Zr2Ir3Cd2 (R-3m)

This crystal was derived from Zr2Ir3In2 (R-3m) by replacing In by Cd.

Method
We optimised the atoms and lattice with plane-wave r2SCAN in our DFT code, keeping the symmetry. For comparison we relaxed it with the hybrid HSE06 (our DFT code), PBEsol (our DFT code) and the machine-learned potential PET-OMat-S.

Computing times, on virtual CPUs of a shared AMD EPYC server
Method | k-points | One run
r2SCAN (our DFT code) | 10×10×10 | 1.7 min on 1 CPU
PBEsol (our DFT code) | 10×10×10 | 70 s on 1 CPU
mBEEF (VASP) | 10×10×10 | not given
r2SCAN+rVV10+SOC (our DFT code) | 10×10×10 | 2.4 min on 16 CPUs
HSE06 (our DFT code) | 8×8×8 | 54 s on 12 CPUs
PET-OMat-S | n/a | 1 s on 1 CPU
One run is the wall time to compute the 7-atom cell from scratch, at fixed geometry with those k-points, plus any analysis of its bands, orbitals and charges, which differs between methods.

HSE06 tends to make a metal's bands too wide and its moments too large, so a GGA is often nearer to measurement. The density of states is a broadened average over interpolated bands, and can be 20% or more from the value at the Fermi level itself.

Structure
The crystal is trigonal (R-3m). Its primitive cell in extended XYZ format, in Å:
7
Lattice="-4.588 0 0 2.294 -3.9734 0 2.294 1.3245 7.2474" pbc="T T T"
Zr -2.294 -1.324 1.087
Zr 2.294 -1.324 6.161
Cd 0 0 2.87
Cd 0 -2.649 4.377
Ir 0 0 0
Ir 0 0 5.653
Ir 0 -2.649 1.594

Properties
Property | r2SCAN | HSE06 | PBEsol | PET-OMat-S
Formation energy (eV/atom) | −0.590 | −0.640 | −0.489 | −0.519
Volume per atom (Å³) | 18.87 | 18.78 | 18.46 | 19.32
Bulk modulus (GPa) | n/a | 147 | 154 | 130
Density of states at E_F (states/eV per atom) | 0.47 | 0.40 | 0.50 | n/a
Shear modulus (GPa) | n/a | 47 | 44 | 38
Debye temperature from elasticity (K) | n/a | 246 | 238 | 222
Highest phonon at Γ (cm⁻¹) | 201 | 204 | 203 | 193

It has no band gap in r2SCAN. It has none in HSE06 either.

Stability
At 0 K, r2SCAN finds no imaginary vibration at the zone centre.